Trigonal CaAg2Au3 from first principles

CaAg2Au3 was modelled from CaAu5 (F-43m) by replacing 40% of the Au by Ag in an ordered pattern.

Our DFT code relaxed the cell in r2SCAN, with our DFT code's soft PAW datasets, plane waves to 500 eV, Gaussian smearing of 0.1 eV. A copy was also relaxed with the hybrid HSE06 (our DFT code), PBEsol (our DFT code) and the machine-learned potential PET-OMAD-S.

Computing times, on virtual CPUs of a shared AMD EPYC server
Method | k-points | One run
r2SCAN (our DFT code) | 9×9×9 | 1.7 min on 1 CPU
PBEsol (our DFT code) | 9×9×9 | 59 s on 1 CPU
TPSS (VASP) | 9×9×9 | not given
HSE06 (our DFT code) | 7×7×7 | 71 s on 6 CPUs
PET-OMAD-S | n/a | under 1 s on 1 CPU
One run is the wall time to compute the 6-atom cell from scratch, at fixed geometry with those k-points, plus any analysis of its bands, orbitals and charges, which differs between methods.

HSE06 tends to make a metal's bands too wide and its moments too large, so a GGA is often nearer to measurement. The density of states is a broadened average over interpolated bands, and can be 20% or more from the value at the Fermi level itself.

The crystal is trigonal (R3m). Its primitive cell in POSCAR format:
CaAg2Au3
1.0
0 3.8985 3.8985
3.8985 0 3.8985
3.9082 3.9082 -0.0097
Ca Ag Au
1 2 3
Direct
0.9975 0.9975 0.0074
0.7501 0.7501 0.7498
0.3761 0.3761 0.8718
0.3759 0.8745 0.3737
0.3759 0.3759 0.3737
0.8745 0.3759 0.3737

Property | r2SCAN | HSE06 | PBEsol | PET-OMAD-S
Formation energy (eV/atom) | −0.387 | −0.361 | −0.357 | −0.356
Volume per atom (Å³) | 19.82 | 20.16 | 19.23 | 19.20
Bulk modulus (GPa) | n/a | n/a | 109 | 103
Density of states within 0.4 eV of E_F (states/eV per atom) | 0.34 | 0.29 | 0.36 | n/a
Shear modulus (GPa) | n/a | n/a | 35 | 35
Debye temperature from elasticity (K) | n/a | n/a | 213 | 213

It has no band gap in r2SCAN. It has none in HSE06 either.

At 0 K, r2SCAN finds no imaginary vibration at the zone centre. Its r2SCAN energy of mixing from CaAu5 and CaAg5 in the F-43m structure is −59 meV/atom.